Relaxed structures: AlSe

In AlSe, one Se atom in 16 (site 2 of 2) was replaced by P or S. All runs used one cell of 32 atoms, in which the atoms and the lattice relaxed.

AlSe (P-6m2), relaxed in r2SCAN+D3(BJ) (VASP):
{"group": "P-6m2", "cell": {"a": 3.741, "c": 16.414}, "sites": [["Al", "2g", 0, 0, 0.0783], ["Al", "2i", "2/3", "1/3", 0.4217], ["Se", "2g", 0, 0, 0.3523], ["Se", "2h", "1/3", "2/3", 0.1477]]}

AlSe (P-6m2), relaxed in rev-vdW-DF2 (VASP):
{"group": "P-6m2", "cell": {"a": 3.765, "c": 16.33}, "sites": [["Al", "2g", 0, 0, 0.0789], ["Al", "2i", "2/3", "1/3", 0.421], ["Se", "2g", 0, 0, 0.3495], ["Se", "2h", "1/3", "2/3", 0.1505]]}

AlSe (P-6m2), relaxed in LDA (CP2K):
{"group": "P-6m2", "cell": {"a": 3.705, "c": 16.154}, "sites": [["Al", "2g", 0, 0, 0.0789], ["Al", "2i", "2/3", "1/3", 0.4211], ["Se", "2g", 0, 0, 0.3492], ["Se", "2h", "1/3", "2/3", 0.1508]]}

P substituting for Se (site 2 of 2) in AlSe (P-6m2), 1 in 16, spin-polarized, relaxed in r2SCAN+D3(BJ) (VASP):
{"group": "P3m1", "cell": {"a": 7.511, "c": 16.102}, "sites": [["Al", "1a", 0, 0, 0.0785], ["Al", "1a", 0, 0, 0.9189], ["Al", "1b", "1/3", "2/3", 0.4227], ["Al", "1b", "1/3", "2/3", 0.5821], ["Al", "3d", 0.0006, 0.5003, 0.0779], ["Al", "3d", 0.0008, 0.5004, 0.9183], ["Al", "3d", 0.328, 0.164, 0.5839], ["Al", "3d", 0.3349, 0.1675, 0.4231], ["P", "1a", 0, 0, 0.6393], ["Se", "1a", 0, 0, 0.354], ["Se", "1c", "2/3", "1/3", 0.1476], ["Se", "1c", "2/3", "1/3", 0.8492], ["Se", "3d", 0.0001, 0.5, 0.3522], ["Se", "3d", 0.1661, 0.3321, 0.8483], ["Se", "3d", 0.1668, 0.3335, 0.1484], ["Se", "3d", 0.5001, 0.0002, 0.6504]]}

P substituting for Se (site 2 of 2) in AlSe (P-6m2), 1 in 16, spin-polarized, relaxed in rev-vdW-DF2 (VASP):
{"group": "P3m1", "cell": {"a": 7.565, "c": 15.9}, "sites": [["Al", "1a", 0, 0, 0.0791], ["Al", "1a", 0, 0, 0.9167], ["Al", "1b", "1/3", "2/3", 0.4211], ["Al", "1b", "1/3", "2/3", 0.583], ["Al", "3d", 0.0011, 0.5006, 0.079], ["Al", "3d", 0.0017, 0.5009, 0.9168], ["Al", "3d", 0.3173, 0.1587, 0.5858], ["Al", "3d", 0.3322, 0.1661, 0.4227], ["P", "1a", 0, 0, 0.6522], ["Se", "1a", 0, 0, 0.3484], ["Se", "1c", "2/3", "1/3", 0.1508], ["Se", "1c", "2/3", "1/3", 0.8459], ["Se", "3d", 0.1662, 0.3324, 0.8441], ["Se", "3d", 0.1666, 0.3332, 0.1519], ["Se", "3d", 0.5006, 0.0011, 0.3492], ["Se", "3d", 0.5007, 0.0015, 0.6515]]}

P substituting for Se (site 2 of 2) in AlSe (P-6m2), 1 in 16, spin-polarized, relaxed in LDA (CP2K):
{"group": "P3m1", "cell": {"a": 7.449, "c": 15.669}, "sites": [["Al", "1a", 0, 0, 0.0791], ["Al", "1a", 0, 0, 0.9163], ["Al", "1b", "1/3", "2/3", 0.4209], ["Al", "1b", "1/3", "2/3", 0.5833], ["Al", "3d", 0.0013, 0.5007, 0.0791], ["Al", "3d", 0.0021, 0.5011, 0.9165], ["Al", "3d", 0.3166, 0.1583, 0.5861], ["Al", "3d", 0.3319, 0.166, 0.4226], ["P", "1a", 0, 0, 0.6542], ["Se", "1a", 0, 0, 0.3476], ["Se", "1c", "2/3", "1/3", 0.1514], ["Se", "1c", "2/3", "1/3", 0.8453], ["Se", "3d", 0.1662, 0.3323, 0.8431], ["Se", "3d", 0.1666, 0.3332, 0.1527], ["Se", "3d", 0.5006, 0.0013, 0.3486], ["Se", "3d", 0.5008, 0.0017, 0.6521]]}

S substituting for Se (site 2 of 2) in AlSe (P-6m2), 1 in 16, relaxed in r2SCAN+D3(BJ) (VASP):
{"group": "P3m1", "cell": {"a": 7.459, "c": 16.377}, "sites": [["Al", "1a", 0, 0, 0.0783], ["Al", "1a", 0, 0, 0.9214], ["Al", "1b", "1/3", "2/3", 0.4225], ["Al", "1b", "1/3", "2/3", 0.5793], ["Al", "3d", 0.0003, 0.5001, 0.0781], ["Al", "3d", 0.0004, 0.5002, 0.9211], ["Al", "3d", 0.327, 0.1635, 0.5796], ["Al", "3d", 0.3319, 0.166, 0.4226], ["S", "1a", 0, 0, 0.6399], ["Se", "1a", 0, 0, 0.3517], ["Se", "1c", "2/3", "1/3", 0.1477], ["Se", "1c", "2/3", "1/3", 0.8516], ["Se", "3d", 0.1664, 0.3329, 0.8512], ["Se", "3d", 0.1667, 0.3335, 0.1481], ["Se", "3d", 0.5001, 0.0002, 0.6488], ["Se", "3d", 0.5002, 0.0005, 0.353]]}

S substituting for Se (site 2 of 2) in AlSe (P-6m2), 1 in 16, relaxed in rev-vdW-DF2 (VASP):
{"group": "P3m1", "cell": {"a": 7.504, "c": 16.306}, "sites": [["Al", "1a", 0, 0, 0.0788], ["Al", "1a", 0, 0, 0.9207], ["Al", "1b", "1/3", "2/3", 0.4219], ["Al", "1b", "1/3", "2/3", 0.5799], ["Al", "3d", 0.0004, 0.5002, 0.0785], ["Al", "3d", 0.0006, 0.5003, 0.9204], ["Al", "3d", 0.3268, 0.1634, 0.5804], ["Al", "3d", 0.3316, 0.1658, 0.4222], ["S", "1a", 0, 0, 0.6425], ["Se", "1a", 0, 0, 0.349], ["Se", "1c", "2/3", "1/3", 0.1502], ["Se", "1c", "2/3", "1/3", 0.849], ["Se", "3d", 0.1664, 0.3327, 0.8483], ["Se", "3d", 0.1667, 0.3335, 0.1507], ["Se", "3d", 0.5, 0.0001, 0.6516], ["Se", "3d", 0.5003, 0.0006, 0.3505]]}

S substituting for Se (site 2 of 2) in AlSe (P-6m2), 1 in 16, relaxed in LDA (CP2K):
{"group": "P3m1", "cell": {"a": 7.386, "c": 16.127}, "sites": [["Al", "1a", 0, 0, 0.0786], ["Al", "1a", 0, 0, 0.9205], ["Al", "1b", "1/3", "2/3", 0.4221], ["Al", "1b", "1/3", "2/3", 0.58], ["Al", "3d", 0.0004, 0.5002, 0.0784], ["Al", "3d", 0.0006, 0.5003, 0.9203], ["Al", "3d", 0.327, 0.1635, 0.5805], ["Al", "3d", 0.3315, 0.1658, 0.4223], ["S", "1a", 0, 0, 0.6433], ["Se", "1a", 0, 0, 0.3487], ["Se", "1c", "2/3", "1/3", 0.1504], ["Se", "1c", "2/3", "1/3", 0.8485], ["Se", "3d", 0.1664, 0.3329, 0.8479], ["Se", "3d", 0.1667, 0.3334, 0.1509], ["Se", "3d", 0.5001, 0.0002, 0.6521], ["Se", "3d", 0.5003, 0.0006, 0.3503]]}
